Relaxed structures: TiIr

A uniaxial stress strained TiIr along [001]. Positive strain is tensile. The atoms and the rest of the lattice relaxed, so that the only stress is the imposed one.

TiIr (P4/mmm), unstable to distortion according to a learned potential, relaxed in WC (Quantum ESPRESSO):
{"group": "P4/mmm", "cell": {"a": 2.906, "c": 3.48}, "sites": [["Ir", "1d", 0.5, 0.5, 0.5], ["Ti", "1a", 0, 0, 0]]}

TiIr (P4/mmm), unstable to distortion according to a learned potential, relaxed in OFR2 (VASP):
{"group": "P4/mmm", "cell": {"a": 2.909, "c": 3.477}, "sites": [["Ir", "1d", 0.5, 0.5, 0.5], ["Ti", "1a", 0, 0, 0]]}

TiIr (P4/mmm), unstable to distortion according to a learned potential, relaxed in TPSS (VASP):
{"group": "P4/mmm", "cell": {"a": 2.917, "c": 3.488}, "sites": [["Ir", "1d", 0.5, 0.5, 0.5], ["Ti", "1a", 0, 0, 0]]}

TiIr (P4/mmm), unstable to distortion according to a learned potential, relaxed in vdW-DF-cx (SIESTA):
{"group": "P4/mmm", "cell": {"a": 2.916, "c": 3.464}, "sites": [["Ir", "1d", 0.5, 0.5, 0.5], ["Ti", "1a", 0, 0, 0]]}

TiIr (P4/mmm), -0.8% uniaxial strain along [001], relaxed in r2SCAN (our DFT code):
{"group": "P4/mmm", "cell": {"a": 2.928, "c": 3.46}, "sites": [["Ir", "1d", 0.5, 0.5, 0.5], ["Ti", "1a", 0, 0, 0]]}

TiIr (P4/mmm), -0.8% uniaxial strain along [001], relaxed in PBEsol (GPAW):
{"group": "P4/mmm", "cell": {"a": 2.906, "c": 3.452}, "sites": [["Ir", "1d", 0.5, 0.5, 0.5], ["Ti", "1a", 0, 0, 0]]}

TiIr (P4/mmm), -0.8% uniaxial strain along [001], relaxed in WC (Quantum ESPRESSO):
{"group": "P4/mmm", "cell": {"a": 2.914, "c": 3.452}, "sites": [["Ir", "1d", 0.5, 0.5, 0.5], ["Ti", "1a", 0, 0, 0]]}

TiIr (P4/mmm), -0.8% uniaxial strain along [001], relaxed in OFR2 (VASP):
{"group": "P4/mmm", "cell": {"a": 2.917, "c": 3.449}, "sites": [["Ir", "1d", 0.5, 0.5, 0.5], ["Ti", "1a", 0, 0, 0]]}

TiIr (P4/mmm), -0.8% uniaxial strain along [001], relaxed in TPSS (VASP):
{"group": "P4/mmm", "cell": {"a": 2.926, "c": 3.46}, "sites": [["Ir", "1d", 0.5, 0.5, 0.5], ["Ti", "1a", 0, 0, 0]]}

TiIr (P4/mmm), -0.8% uniaxial strain along [001], relaxed in HSE06 (our DFT code):
{"group": "P4/mmm", "cell": {"a": 2.917, "c": 3.456}, "sites": [["Ir", "1d", 0.5, 0.5, 0.5], ["Ti", "1a", 0, 0, 0]]}

TiIr (P4/mmm), -0.8% uniaxial strain along [001], relaxed in HSE12s+SOC (our DFT code):
{"group": "P4/mmm", "cell": {"a": 2.908, "c": 3.458}, "sites": [["Ir", "1d", 0.5, 0.5, 0.5], ["Ti", "1a", 0, 0, 0]]}

TiIr (P4/mmm), -0.8% uniaxial strain along [001], relaxed in vdW-DF-cx (SIESTA):
{"group": "P4/mmm", "cell": {"a": 2.925, "c": 3.436}, "sites": [["Ir", "1d", 0.5, 0.5, 0.5], ["Ti", "1a", 0, 0, 0]]}

TiIr (P4/mmm), -1.6% uniaxial strain along [001], relaxed in r2SCAN (our DFT code):
{"group": "P4/mmm", "cell": {"a": 2.937, "c": 3.432}, "sites": [["Ir", "1d", 0.5, 0.5, 0.5], ["Ti", "1a", 0, 0, 0]]}

TiIr (P4/mmm), -1.6% uniaxial strain along [001], relaxed in PBEsol (GPAW):
{"group": "P4/mmm", "cell": {"a": 2.915, "c": 3.424}, "sites": [["Ir", "1d", 0.5, 0.5, 0.5], ["Ti", "1a", 0, 0, 0]]}

TiIr (P4/mmm), -1.6% uniaxial strain along [001], relaxed in WC (Quantum ESPRESSO):
{"group": "P4/mmm", "cell": {"a": 2.923, "c": 3.424}, "sites": [["Ir", "1d", 0.5, 0.5, 0.5], ["Ti", "1a", 0, 0, 0]]}

TiIr (P4/mmm), -1.6% uniaxial strain along [001], relaxed in OFR2 (VASP):
{"group": "P4/mmm", "cell": {"a": 2.926, "c": 3.421}, "sites": [["Ir", "1d", 0.5, 0.5, 0.5], ["Ti", "1a", 0, 0, 0]]}

TiIr (P4/mmm), -1.6% uniaxial strain along [001], relaxed in TPSS (VASP):
{"group": "P4/mmm", "cell": {"a": 2.935, "c": 3.432}, "sites": [["Ir", "1d", 0.5, 0.5, 0.5], ["Ti", "1a", 0, 0, 0]]}

TiIr (P4/mmm), -1.6% uniaxial strain along [001], relaxed in HSE06 (our DFT code):
{"group": "P4/mmm", "cell": {"a": 2.925, "c": 3.428}, "sites": [["Ir", "1d", 0.5, 0.5, 0.5], ["Ti", "1a", 0, 0, 0]]}

TiIr (P4/mmm), -1.6% uniaxial strain along [001], relaxed in HSE12s+SOC (our DFT code):
{"group": "P4/mmm", "cell": {"a": 2.915, "c": 3.43}, "sites": [["Ir", "1d", 0.5, 0.5, 0.5], ["Ti", "1a", 0, 0, 0]]}

TiIr (P4/mmm), -1.6% uniaxial strain along [001], relaxed in vdW-DF-cx (SIESTA):
{"group": "P4/mmm", "cell": {"a": 2.934, "c": 3.409}, "sites": [["Ir", "1d", 0.5, 0.5, 0.5], ["Ti", "1a", 0, 0, 0]]}

TiIr (P4/mmm), -2.4% uniaxial strain along [001], relaxed in r2SCAN (our DFT code):
{"group": "P4/mmm", "cell": {"a": 2.945, "c": 3.405}, "sites": [["Ir", "1d", 0.5, 0.5, 0.5], ["Ti", "1a", 0, 0, 0]]}

TiIr (P4/mmm), -2.4% uniaxial strain along [001], relaxed in PBEsol (GPAW):
{"group": "P4/mmm", "cell": {"a": 2.925, "c": 3.396}, "sites": [["Ir", "1d", 0.5, 0.5, 0.5], ["Ti", "1a", 0, 0, 0]]}

TiIr (P4/mmm), -2.4% uniaxial strain along [001], relaxed in WC (Quantum ESPRESSO):
{"group": "P4/mmm", "cell": {"a": 2.933, "c": 3.396}, "sites": [["Ir", "1d", 0.5, 0.5, 0.5], ["Ti", "1a", 0, 0, 0]]}

TiIr (P4/mmm), -2.4% uniaxial strain along [001], relaxed in OFR2 (VASP):
{"group": "P4/mmm", "cell": {"a": 2.934, "c": 3.394}, "sites": [["Ir", "1d", 0.5, 0.5, 0.5], ["Ti", "1a", 0, 0, 0]]}

TiIr (P4/mmm), -2.4% uniaxial strain along [001], relaxed in TPSS (VASP):
{"group": "P4/mmm", "cell": {"a": 2.944, "c": 3.404}, "sites": [["Ir", "1d", 0.5, 0.5, 0.5], ["Ti", "1a", 0, 0, 0]]}

TiIr (P4/mmm), -2.4% uniaxial strain along [001], relaxed in HSE06 (our DFT code):
{"group": "P4/mmm", "cell": {"a": 2.932, "c": 3.4}, "sites": [["Ir", "1d", 0.5, 0.5, 0.5], ["Ti", "1a", 0, 0, 0]]}

TiIr (P4/mmm), -2.4% uniaxial strain along [001], relaxed in HSE12s+SOC (our DFT code):
{"group": "P4/mmm", "cell": {"a": 2.923, "c": 3.402}, "sites": [["Ir", "1d", 0.5, 0.5, 0.5], ["Ti", "1a", 0, 0, 0]]}

TiIr (P4/mmm), -2.4% uniaxial strain along [001], relaxed in vdW-DF-cx (SIESTA):
{"group": "P4/mmm", "cell": {"a": 2.942, "c": 3.381}, "sites": [["Ir", "1d", 0.5, 0.5, 0.5], ["Ti", "1a", 0, 0, 0]]}

TiIr (P4/mmm), -2.4% uniaxial strain along [001], other dimensions held, relaxed in r2SCAN (our DFT code):
{"group": "P4/mmm", "cell": {"a": 2.92, "c": 3.405}, "sites": [["Ir", "1d", 0.5, 0.5, 0.5], ["Ti", "1a", 0, 0, 0]]}

TiIr (P4/mmm), -2.4% uniaxial strain along [001], other dimensions held, relaxed in PBEsol (GPAW):
{"group": "P4/mmm", "cell": {"a": 2.898, "c": 3.396}, "sites": [["Ir", "1d", 0.5, 0.5, 0.5], ["Ti", "1a", 0, 0, 0]]}

TiIr (P4/mmm), -2.4% uniaxial strain along [001], other dimensions held, relaxed in WC (Quantum ESPRESSO):
{"group": "P4/mmm", "cell": {"a": 2.906, "c": 3.396}, "sites": [["Ir", "1d", 0.5, 0.5, 0.5], ["Ti", "1a", 0, 0, 0]]}

TiIr (P4/mmm), -2.4% uniaxial strain along [001], other dimensions held, relaxed in OFR2 (VASP):
{"group": "P4/mmm", "cell": {"a": 2.909, "c": 3.394}, "sites": [["Ir", "1d", 0.5, 0.5, 0.5], ["Ti", "1a", 0, 0, 0]]}

TiIr (P4/mmm), -2.4% uniaxial strain along [001], other dimensions held, relaxed in TPSS (VASP):
{"group": "P4/mmm", "cell": {"a": 2.917, "c": 3.404}, "sites": [["Ir", "1d", 0.5, 0.5, 0.5], ["Ti", "1a", 0, 0, 0]]}

TiIr (P4/mmm), -2.4% uniaxial strain along [001], other dimensions held, relaxed in HSE06 (our DFT code):
{"group": "P4/mmm", "cell": {"a": 2.91, "c": 3.4}, "sites": [["Ir", "1d", 0.5, 0.5, 0.5], ["Ti", "1a", 0, 0, 0]]}

TiIr (P4/mmm), -2.4% uniaxial strain along [001], other dimensions held, relaxed in HSE12s+SOC (our DFT code):
{"group": "P4/mmm", "cell": {"a": 2.902, "c": 3.402}, "sites": [["Ir", "1d", 0.5, 0.5, 0.5], ["Ti", "1a", 0, 0, 0]]}

TiIr (P4/mmm), -2.4% uniaxial strain along [001], other dimensions held, relaxed in vdW-DF-cx (SIESTA):
{"group": "P4/mmm", "cell": {"a": 2.916, "c": 3.381}, "sites": [["Ir", "1d", 0.5, 0.5, 0.5], ["Ti", "1a", 0, 0, 0]]}
